AgPbTeF (P4/nmm)

The starting structure is a calculated one from the Alexandria database (agm005203139).

How was it computed?
VASP relaxed the cell in PBEsol, with PBE PAW potentials (F, Ag, Te, Pb_d), a 520 eV cutoff, Gaussian smearing of 0.1 eV. That geometry also served for the hybrid HSE06 (VASP). A copy was also relaxed with the machine-learned potential SevenNet-l3i5.

Computing times, on virtual CPUs of a shared Intel Xeon server
Method | k-points | One run
PBEsol (VASP) | 8×8×4 | 2.6 min on 2 CPUs
r2SCAN (VASP) | 8×8×4 | 2.6 min on 6 CPUs
HSE06 (VASP) | 5×5×2 | 7.2 min on 16 CPUs
RS-DDH (VASP) | 5×5×2 | 4.2 min on 16 CPUs
SevenNet-l3i5 | n/a | under 1 s on 1 CPU
One run is the wall time to compute the 8-atom cell from scratch, at fixed geometry with those k-points, plus any analysis of its bands, orbitals and charges, which differs between methods. One run of RS-DDH (VASP) leaves out the run for its permittivity.

Spin-orbit coupling is left out of the properties listed below, though the crystal holds Pb and Te.

Where are the atoms?
The crystal is tetragonal (P4/nmm). Its primitive cell in JSON:
{"lattice_angstrom": [[4.2157, 0.0, 0.0], [0.0, 4.2157, 0.0], [0.0, 0.0, 9.7934]], "species": ["F", "F", "Ag", "Ag", "Te", "Te", "Pb", "Pb"], "fractional": [[0.0, 0.0, 0.5], [0.5, 0.5, 0.5], [0.0, 0.0, 0.0], [0.5, 0.5, 0.0], [0.5, 0.0, 0.8016], [0.0, 0.5, 0.1984], [0.5, 0.0, 0.3519], [0.0, 0.5, 0.6481]]}

Pb has 4 F at 2.56 Å.

What does the calculation predict?
Property | PBEsol | HSE06 | SevenNet-l3i5
Band gap (eV) | 0.81 | 1.44 | n/a
Formation energy (eV/atom) | −0.971 | n/a | −1.007
Volume per atom (Å³) | 21.76 | n/a | 23.57
Bulk modulus (GPa) | 60 | n/a | 42
Shear modulus (GPa) | 22 | n/a | 5
Debye temperature from elasticity (K) | 189 | n/a | 89

In PBEsol the gap is indirect; the valence edge is mainly Te p and Ag d.

What is known of its stability?
At 0 K, PBEsol finds no imaginary vibration at the zone centre.